Sr2RhGa (R3m)

Sr2RhGa was modelled from Sr2RuGa (R3m) by replacing Ru by Rh.

The geometry is from r2SCAN (our DFT code, 500 eV cutoff) under symmetry constraints. Values from the hybrid HSE06 (our DFT code) follow a separate relaxation.

Computing times, on virtual CPUs of a shared AMD EPYC server
Method | k-points | One run
r2SCAN (our DFT code) | 10×10×10 | 1.9 min on 1 CPU
r2SCAN+SOC (our DFT code) | 10×10×10 | 2.4 min on 2 CPUs
HSE06 (our DFT code) | 8×8×8 | 77 s on 6 CPUs
PBEsol+DMFT (w2dynamics) | 10×10×10 | not given
One run is the wall time to compute the 4-atom cell from scratch, at fixed geometry with those k-points, plus any analysis of its bands, orbitals and charges, which differs between methods. DMFT's k-points and times are for primitive cells, which can have fewer atoms, and one run covers its bands and all the iterations of its loop.

The plasma energy is the unscreened one, from the bands' slopes on the Fermi surface, which was sampled on a fine grid of its own, and not on the k-mesh. It is not the plasmon's energy, which is shifted by transitions between bands. Among metals that have been measured, Drude fits to optical data mostly come within 10% of such values for simple and noble metals. They are up to about 40% lower for transition metals and their compounds, and lower still for strongly correlated ones. The mean over directions is a root mean square. The resistivity is only the part that phonons cause in a perfect, ordered crystal, by the Boltzmann equation with harmonic phonons and no thermal expansion. In tests, half of 74 compounds measured 1.1 to 2 times r2SCAN's value, or 1.2 to 2.1 times PBEsol's, in part from their defects. A quarter measured more, carbides often several times as much, and a few about a third less than was computed. The mean over directions is the inverse of the mean conductivity, and is near a polycrystal's value. HSE06 tends to make a metal's bands too wide and its moments too large, so a GGA is often nearer to measurement.

The crystal is trigonal, R3m (No. 160, hexagonal axes), with a = 4.293 Å, c = 24.780 Å. Its sites are Ga 3a (0, 0, 0.2482); Sr 3a (0, 0, 0.0005), 3a (0, 0, 0.8293); Rh 3a (0, 0, 0.5818).

At 0 K, r2SCAN finds no imaginary vibration in a supercell of 256 atoms.

Property | Method and value
Formation energy (eV/atom) | r2SCAN gives −0.526, HSE06 gives −0.542
Volume per atom (Å³) | r2SCAN gives 32.96, HSE06 gives 33.04
Resistivity from phonons at 300 K (mean over directions), in μΩ cm | r2SCAN gives 21.7
Drude plasma energy (mean over directions), in eV | r2SCAN gives 3.78

It has no band gap in r2SCAN. It has none in HSE06 either. GAM in the program VASP disagrees on the formation energy, giving −0.228 eV/atom. Dynamical mean-field theory (PBEsol+DMFT in w2dynamics; U = 4.5 eV and J = 0.67 eV on Rh d) describes the paramagnet at 600 K. Such results depend on U and J. The paramagnet is a Fermi liquid. It has a mass enhancement of 1.0 and no large unscreened d moment.